Relaxed structures: Sn4Ge3Si3

The amount of Al in Sn4Ge3Si3 was varied, by putting it in place of one Sn atom (next to 2 Si and 2 Sn) in cells of 20 and 10 atoms. In each cell the atoms and the lattice relaxed.

Al substituting for Sn (next to 2 Si and 2 Sn) in Sn4Ge3Si3 (Imm2), 12.5% Al, relaxed in PBE (VASP):
20
Lattice="0 4.2379 4.157 0 -4.237 4.156 15.2485 -2.1185 2.078" pbc="T T T"
Al 0.225 -2.119 2.078
Si 6.091 -2.119 2.078
Ge 11.964 -2.118 2.078
Si 1.564 -0.056 2.077
Sn 3.137 -4.237 4.156
Si 9.223 -4.237 4.156
Ge 4.761 -2.115 4.158
Ge 10.531 -2.099 4.157
Sn 3.131 0 4.157
Si 9.19 0 4.157
Ge 4.761 2.116 4.155
Sn 13.552 -4.237 6.085
Sn 7.641 -4.238 6.225
Sn 0.117 -2.118 6.235
Si 6.095 -2.118 6.235
Ge 11.965 -2.118 6.235
Sn 7.641 0.002 6.244
Si 1.564 0.057 6.236
Sn 13.552 0.001 6.384
Ge 10.531 -2.137 8.312

Al substituting for Sn (next to 2 Si and 2 Sn) in Sn4Ge3Si3 (Imm2), 25% Al, relaxed in PBE (VASP):
10
Lattice="0 0 -4.1051 0 4.2115 0 15.2653 -2.1058 2.0525" pbc="T T T"
Si 1.507 0 -2.053
Sn 7.649 0 -2.053
Sn 13.607 0 -2.053
Al 0.236 2.106 -2.053
Si 6.08 2.106 -2.053
Ge 12.003 2.106 -2.053
Sn 3.082 0 0
Si 9.229 0 0
Ge 4.745 2.106 0
Ge 10.557 2.106 0
